Relaxed structures: RuNiGa2

In RuNiGa2, every Ni atom was replaced by Co, Ir or Pt. Each began in the structure of RuNiGa2, and the atoms and the lattice relaxed within its symmetry.

RuIrGa2 (P4/mmm), held on the lattice of RuNiGa2, relaxed in LDA (GPAW):
{"group": "P4/mmm", "cell": {"a": 2.971, "c": 5.607}, "sites": [["Ga", "2g", 0, 0, 0.2582], ["Ir", "1c", 0.5, 0.5, 0], ["Ru", "1d", 0.5, 0.5, 0.5]]}
